Relaxed structures: NiRu

Films of NiRu with (110) faces were cut to different thicknesses. Each has the bulk's composition, and bare surfaces. Indices refer to the conventional cell of the ordered crystal (P4/mmm). On the cubic axes of the simpler crystal in which Ru and Ni aren't told apart, (110) is of the type {100}. The in-plane lattice was held at the bulk's, and all atoms relaxed.

The (110) surface of NiRu (P4/mmm), 5.4 Å film, relaxed in PBEsol:
6
Lattice="3.6403 0 0 0 3.6187 0 0 0 16.6173" pbc="T T F"
Ru 1.82 0 6.548
Ni 0 1.809 6.6
Ni 0 0 8.309
Ru 1.82 1.809 8.309
Ni 0 1.809 10.018
Ru 1.82 0 10.069

The (110) surface of NiRu (P4/mmm), 7.2 Å film, relaxed in PBEsol:
8
Lattice="3.6403 0 0 0 3.6187 0 0 0 18.4259" pbc="T T F"
Ru 1.82 0 6.562
Ni 0 1.809 6.572
Ru 1.82 1.809 8.229
Ni 0 0 8.319
Ni 0 1.809 10.107
Ru 1.82 0 10.197
Ni 0 0 11.854
Ru 1.82 1.809 11.864

The (110) surface of NiRu (P4/mmm), 9.0 Å film, relaxed in PBEsol:
10
Lattice="3.6403 0 0 0 3.6187 0 0 0 20.2345" pbc="T T F"
Ru 1.82 0 6.56
Ni 0 1.809 6.589
Ni 0 0 8.321
Ru 1.82 1.809 8.256
Ru 1.82 0 10.117
Ni 0 1.809 10.117
Ni 0 0 11.913
Ru 1.82 1.809 11.979
Ni 0 1.809 13.646
Ru 1.82 0 13.674
